Relaxed structures: ScAlN2

The crystal structure of ScAlN2 was changed from R-3m to I41/amd or Pna21. The composition was held, and the atoms and the lattice relaxed within each structure's symmetry.

ScAlN2 (I41/amd), relaxed in PBE (Quantum ESPRESSO):
{"group": "I4_1/amd", "origin": 2, "cell": {"a": 4.395, "c": 8.398}, "sites": [["Al", "4b", 0, 0.25, 0.375], ["N", "8e", 0, 0.25, 0.137], ["Sc", "4a", 0, 0.25, 0.875]]}

ScAlN2 (Pna21), relaxed in PBE (Quantum ESPRESSO):
{"group": "Pna2_1", "cell": {"a": 5.785, "b": 6.787, "c": 5.033}, "sites": [["Al", "4a", 0.076, 0.1264, 0.987], ["N", "4a", 0.0614, 0.1101, 0.365], ["N", "4a", 0.0986, 0.6401, 0.3987], ["Sc", "4a", 0.0927, 0.6241, 0.9713]]}
